Relaxed structures: Mg6ZnS7

Biaxial strain was applied to Mg6ZnS7 in the (0001) plane. Positive strain is tensile. Indices refer to the conventional cell of the ordered crystal (R-3m). On the cubic axes of the simpler crystal in which Mg and Zn aren't told apart, (0001) is of the type {111}. The atoms and the rest of the lattice relaxed, so that the only stress is the imposed one.

Mg6ZnS7 (R-3m), -0.75% biaxial strain in the (0001) plane, relaxed in PBE:
{"group": "R-3m", "cell": {"a": 3.66, "c": 63.411}, "sites": [["Mg", "6c", 0, 0, 0.0718], ["Mg", "6c", 0, 0, 0.2137], ["Mg", "6c", 0, 0, 0.3573], ["S", "3a", 0, 0, 0], ["S", "6c", 0, 0, 0.1438], ["S", "6c", 0, 0, 0.2855], ["S", "6c", 0, 0, 0.4291], ["Zn", "3b", 0, 0, 0.5]]}

Mg6ZnS7 (R-3m), -1.5% biaxial strain in the (0001) plane, relaxed in PBE:
{"group": "R-3m", "cell": {"a": 3.632, "c": 63.668}, "sites": [["Mg", "6c", 0, 0, 0.0718], ["Mg", "6c", 0, 0, 0.2137], ["Mg", "6c", 0, 0, 0.3573], ["S", "3a", 0, 0, 0], ["S", "6c", 0, 0, 0.1438], ["S", "6c", 0, 0, 0.2855], ["S", "6c", 0, 0, 0.4291], ["Zn", "3b", 0, 0, 0.5]]}

Mg6ZnS7 (R-3m), -2.25% biaxial strain in the (0001) plane, relaxed in PBE:
{"group": "R-3m", "cell": {"a": 3.604, "c": 63.928}, "sites": [["Mg", "6c", 0, 0, 0.0718], ["Mg", "6c", 0, 0, 0.2137], ["Mg", "6c", 0, 0, 0.3573], ["S", "3a", 0, 0, 0], ["S", "6c", 0, 0, 0.1438], ["S", "6c", 0, 0, 0.2855], ["S", "6c", 0, 0, 0.4291], ["Zn", "3b", 0, 0, 0.5]]}

Mg6ZnS7 (R-3m), -2.25% biaxial strain in the (0001) plane, other dimensions held, relaxed in PBE:
{"group": "R-3m", "cell": {"a": 3.604, "c": 63.156}, "sites": [["Mg", "6c", 0, 0, 0.0718], ["Mg", "6c", 0, 0, 0.2137], ["Mg", "6c", 0, 0, 0.3573], ["S", "3a", 0, 0, 0], ["S", "6c", 0, 0, 0.1438], ["S", "6c", 0, 0, 0.2855], ["S", "6c", 0, 0, 0.4291], ["Zn", "3b", 0, 0, 0.5]]}
